Relaxed structures: CsNbP2O8

In CsNbP2O8, one O atom in 24 (site 1 of 3) was replaced by N or F. All runs used one cell of 36 atoms, in which the atoms and the lattice relaxed.

CsNbP2O8 (C2/m), relaxed in r2SCAN:
{"group": "C2/m", "cell": {"a": 8.737, "b": 5.26, "c": 8.865, "beta": 93.46}, "sites": [["Cs", "2a", 0, 0, 0], ["Nb", "2c", 0, 0, 0.5], ["O", "4i", 0.1781, 0.5, 0.1465], ["O", "4i", 0.2114, 0, 0.5812], ["O", "8j", 0.0483, 0.264, 0.3517], ["P", "4i", 0.1432, 0.5, 0.3076]]}

N substituting for O (site 1 of 3) in CsNbP2O8 (C2/m), 1 in 24, spin-polarized, relaxed in r2SCAN:
36
Lattice="-0.5009 0 8.8216 8.8526 0 0.0002 -4.4263 7.8789 -0.0001" pbc="T T T"
Cs 8.802 0 0.013
Cs 4.432 2.666 0.011
Cs 0.005 5.213 0.011
O 5.865 0 1.239
O 1.516 2.6 1.282
O -2.91 5.279 1.282
P 5.544 0 2.684
P 1.148 2.607 2.713
P 5.574 5.272 2.714
O 4.69 1.241 3.099
O 0.294 1.378 3.125
O 0.293 3.854 3.098
O 4.719 4.025 3.098
O 4.72 6.501 3.125
O 0.264 6.638 3.099
O 6.779 0 3.614
O 2.38 2.623 3.673
O -2.047 5.256 3.673
Nb 8.584 0 4.441
Nb 4.191 2.64 4.389
Nb -0.235 5.239 4.389
O 5.98 2.669 5.133
O 1.554 5.21 5.133
N 1.527 0 5.234
O 3.733 1.238 5.729
O -0.851 1.379 5.731
O -0.775 3.862 5.701
O 3.652 4.017 5.701
O 3.576 6.5 5.731
O -0.693 6.641 5.729
P 2.884 0 6.116
P -1.658 2.65 6.112
P 2.768 5.229 6.112
O 2.46 0 7.546
O 6.813 2.676 7.54
O 2.387 5.203 7.54

N substituting for O (site 1 of 3) in CsNbP2O8 (C2/m), 1 in 24, spin-polarized, relaxed in PBEsol:
36
Lattice="-0.4664 0 8.7562 8.9217 0 0.0389 -4.4609 7.8826 -0.0194" pbc="T T T"
Cs 4.472 2.678 0.032
Cs 0.012 5.205 0.013
Cs 8.85 0 0.062
O 5.903 0 1.203
O 1.535 2.604 1.226
O -2.925 5.278 1.207
P 5.635 0 2.668
P 1.198 2.608 2.675
P 5.659 5.274 2.694
O 4.786 1.246 3.111
O 0.353 1.375 3.108
O 0.348 3.861 3.081
O 4.809 4.021 3.1
O 4.813 6.508 3.128
O 0.325 6.636 3.092
O 6.901 0 3.558
O 2.459 2.627 3.607
O -2.001 5.256 3.588
Nb 4.245 2.642 4.374
Nb -0.216 5.241 4.355
Nb 8.685 0 4.453
N 1.511 0 5.247
O 6.002 2.674 5.182
O 1.541 5.209 5.162
O 3.739 1.244 5.699
O -0.872 1.377 5.677
O -0.794 3.869 5.651
O 3.667 4.013 5.67
O 3.589 6.506 5.696
O -0.722 6.639 5.68
P 2.889 0 6.087
P -1.669 2.652 6.087
P 2.792 5.231 6.107
O 2.487 0 7.538
O 6.91 2.676 7.573
O 2.449 5.206 7.553

F substituting for O (site 1 of 3) in CsNbP2O8 (C2/m), 1 in 24, spin-polarized, relaxed in r2SCAN:
36
Lattice="-0.5232 0 8.8214 8.7788 0 -0.0252 -4.3894 7.9392 0.0126" pbc="T T T"
Cs 4.399 2.733 -0.005
Cs 0.01 5.206 0.008
O 5.759 0 1.207
O 1.531 2.632 1.31
O -2.858 5.307 1.322
P 5.33 0 2.619
P 1.126 2.634 2.732
P 5.515 5.305 2.719
O 4.552 1.254 3.047
O 0.298 1.369 3.11
O 0.245 3.864 3.093
O 4.635 4.075 3.08
O 4.687 6.57 3.097
O 0.162 6.685 3.059
O 6.604 0 3.596
O 2.316 2.661 3.737
O -2.074 5.278 3.75
Nb 8.314 0 4.281
Nb 4.144 2.692 4.401
Nb -0.246 5.247 4.414
F 1.663 0 5.124
O 5.965 2.628 5.088
O 1.575 5.311 5.1
O -0.748 1.376 5.705
O -0.749 3.871 5.749
O 3.641 4.068 5.737
O 3.641 6.563 5.692
O 3.657 1.255 5.776
O -0.732 6.684 5.789
P -1.601 2.621 6.103
P 2.789 5.318 6.091
P 2.908 0 6.193
O 2.334 0 7.543
O 6.775 2.595 7.501
O 2.386 5.344 7.514
Cs 8.235 0 8.791

F substituting for O (site 1 of 3) in CsNbP2O8 (C2/m), 1 in 24, spin-polarized, relaxed in PBEsol:
36
Lattice="-0.4727 0 8.766 8.8651 0 0.0303 -4.4326 7.9351 -0.0152" pbc="T T T"
Cs 4.442 2.738 0.026
Cs 0.009 5.197 0.01
O 5.816 0 1.176
O -2.885 5.308 1.24
O 1.547 2.627 1.255
P 5.439 0 2.611
P 1.188 2.635 2.698
P 5.621 5.301 2.713
O 4.675 1.259 3.071
O 0.371 1.364 3.111
O 0.318 3.87 3.086
O 4.75 4.065 3.101
O 4.804 6.571 3.126
O 0.242 6.676 3.056
O 6.758 0 3.537
O 2.418 2.663 3.665
O -2.015 5.272 3.65
Nb 8.432 0 4.302
Nb 4.212 2.688 4.403
Nb -0.221 5.247 4.388
O 1.569 5.304 5.141
F 1.653 0 5.166
O 6.002 2.631 5.156
O -0.777 1.367 5.652
O -0.767 3.873 5.703
O 3.666 4.062 5.719
O 3.656 6.569 5.667
O -0.755 6.673 5.745
O 3.678 1.262 5.76
P -1.615 2.62 6.081
P 2.818 5.315 6.096
P 2.941 0 6.201
O 2.458 5.344 7.54
O 2.404 0 7.576
O 6.89 2.591 7.555
Cs 8.365 0 8.784
